Relaxed structures: Y2ScN3

In Y2ScN3, a fraction x of the Sc atoms was replaced by Al. Every composition used one cell of 12 atoms with 2 of these sites, and the atoms and the lattice relaxed.

Y2ScN3 (Immm), relaxed in PBE0+SOC (our DFT code):
{"group": "Immm", "cell": {"a": 3.357, "b": 4.779, "c": 10.094}, "sites": [["N", "2d", 0, 0.5, 0], ["N", "4j", 0, 0.5, 0.3423], ["Sc", "2a", 0, 0, 0], ["Y", "4i", 0, 0, 0.3346]]}

Y2ScN3 (Immm), relaxed in AM05 (SIESTA):
{"group": "Immm", "cell": {"a": 3.348, "b": 4.759, "c": 10.062}, "sites": [["N", "2d", 0, 0.5, 0], ["N", "4j", 0, 0.5, 0.3422], ["Sc", "2a", 0, 0, 0], ["Y", "4i", 0, 0, 0.3345]]}

Y4ScAlN6 (C2/m), unstable to distortion according to a learned potential, relaxed in PBEsol (our DFT code):
{"group": "C2/m", "cell": {"a": 5.791, "b": 9.897, "c": 5.79, "beta": 110.62}, "sites": [["Al", "2a", 0, 0, 0], ["N", "4i", 0.246, 0.5, 0.2575], ["N", "8j", 0.2418, 0.1537, 0.2423], ["Sc", "2d", 0, 0.5, 0.5], ["Y", "4g", 0, 0.3343, 0], ["Y", "4h", 0, 0.1653, 0.5]]}

Y4ScAlN6 (C2/m), unstable to distortion according to a learned potential, relaxed in r2SCAN (our DFT code):
{"group": "C2/m", "cell": {"a": 5.831, "b": 9.961, "c": 5.83, "beta": 110.73}, "sites": [["Al", "2a", 0, 0, 0], ["N", "4i", 0.2462, 0.5, 0.2575], ["N", "8j", 0.2406, 0.153, 0.2414], ["Sc", "2d", 0, 0.5, 0.5], ["Y", "4g", 0, 0.3344, 0], ["Y", "4h", 0, 0.1647, 0.5]]}

Y4ScAlN6 (C2/m), unstable to distortion according to a learned potential, relaxed in PBE0+SOC (our DFT code):
{"group": "C2/m", "cell": {"a": 5.814, "b": 9.935, "c": 5.813, "beta": 110.71}, "sites": [["Al", "2a", 0, 0, 0], ["N", "4i", 0.2463, 0.5, 0.2572], ["N", "8j", 0.241, 0.1533, 0.2419], ["Sc", "2d", 0, 0.5, 0.5], ["Y", "4g", 0, 0.3344, 0], ["Y", "4h", 0, 0.1645, 0.5]]}

Y4ScAlN6 (C2/m), unstable to distortion according to a learned potential, relaxed in AM05 (SIESTA):
{"group": "C2/m", "cell": {"a": 5.798, "b": 9.918, "c": 5.797, "beta": 110.54}, "sites": [["Al", "2a", 0, 0, 0], ["N", "4i", 0.2467, 0.5, 0.2564], ["N", "8j", 0.2427, 0.1541, 0.2431], ["Sc", "2d", 0, 0.5, 0.5], ["Y", "4g", 0, 0.3343, 0], ["Y", "4h", 0, 0.1652, 0.5]]}

Y2AlN3 (Immm), relaxed in HSE06 (our DFT code):
{"group": "Immm", "cell": {"a": 3.242, "b": 4.794, "c": 9.742}, "sites": [["Al", "2a", 0, 0, 0], ["N", "2d", 0, 0.5, 0], ["N", "4j", 0, 0.5, 0.3525], ["Y", "4i", 0, 0, 0.3345]]}

Y2AlN3 (Immm), relaxed in PBE0+SOC (our DFT code):
{"group": "Immm", "cell": {"a": 3.243, "b": 4.795, "c": 9.743}, "sites": [["Al", "2a", 0, 0, 0], ["N", "2d", 0, 0.5, 0], ["N", "4j", 0, 0.5, 0.3524], ["Y", "4i", 0, 0, 0.3345]]}

Y2AlN3 (Immm), relaxed in AM05 (SIESTA):
{"group": "Immm", "cell": {"a": 3.251, "b": 4.783, "c": 9.73}, "sites": [["Al", "2a", 0, 0, 0], ["N", "2d", 0, 0.5, 0], ["N", "4j", 0, 0.5, 0.3512], ["Y", "4i", 0, 0, 0.334]]}
